Computed properties of Au3TaTe4 (P-43m)

Au3TaTe4 was derived from Ag3TaTe4 (P-43m) by replacing Ag by Au.

How was it computed?
r2SCAN: meta-GGA DFT (our DFT code), gave the structure
HSE06: hybrid DFT (VASP), at the r2SCAN geometry

Computing times, on virtual CPUs of a shared AMD EPYC server
Method | k-points | One run
r2SCAN (our DFT code) | 4×4×4 | 28 s on 1 CPU
r2SCAN (VASP) | 4×4×4 | not given
mBJ (VASP) | 4×4×4 | not given
mTASK (VASP) | 4×4×4 | not given
CAM-B3LYP (our DFT code) | 2×2×2 | 32 s on 1 CPU
HSE06 (VASP) | 2×2×2 | not given
One run is the wall time to compute the 8-atom cell from scratch, at fixed geometry with those k-points, plus any analysis of its bands, orbitals and charges, which differs between methods.

Spin-orbit coupling is left out of the properties listed below, though the crystal holds Te. For the thermal conductivity, force constants were fitted to randomly displaced supercells, with k-meshes of their own, for the phonons' Boltzmann equation with three-phonon, four-phonon and isotope scattering. The crystal is perfect, ordered and at its 0 K volume, and conduction and scattering by electrons are left out. With r2SCAN or PBEsol, half of about 90 measured crystals came within a fifth and nine in ten within a factor of 2, not counting the softest and most anharmonic, for which no value is given. A learned potential lacks long-range dipole forces, and is typically 10 to 25% from DFT.

Where are the atoms?
data_Au3TaTe4
_symmetry_space_group_name_H-M 'P-43m'
_symmetry_Int_Tables_number 215
_cell_length_a 6.287
_cell_length_b 6.287
_cell_length_c 6.287
_cell_angle_alpha 90
_cell_angle_beta 90
_cell_angle_gamma 90
loop_
_atom_site_label
_atom_site_fract_x
_atom_site_fract_y
_atom_site_fract_z
Au1 0 0.5 0.5
Te1 0.2507 0.2507 0.2507
Ta1 0.5 0.5 0.5

What does the calculation predict?
Property | r2SCAN | HSE06
Band gap (eV) | 1.34 | 1.82
Formation energy (eV/atom) | −0.251 | n/a
Volume per atom (Å³) | 31.06 | n/a
Mean lattice thermal conductivity at 300 K (W/(m K)) | 1.66 | n/a

In r2SCAN the gap is indirect; the valence edge is mainly Te p and Au d; the conduction edge is mainly Au s and Te s. CAM-B3LYP typically makes a semiconductor's gap 2.5 eV too wide. The hybrid CAM-B3LYP in our DFT code disagrees on the band gap, giving 4.16 eV. PBEsol in our DFT code disagrees on the mean lattice thermal conductivity at 300 K, giving 2.29 W/(m K).

What is known of its stability?
At 0 K, r2SCAN finds no imaginary vibration at the zone centre.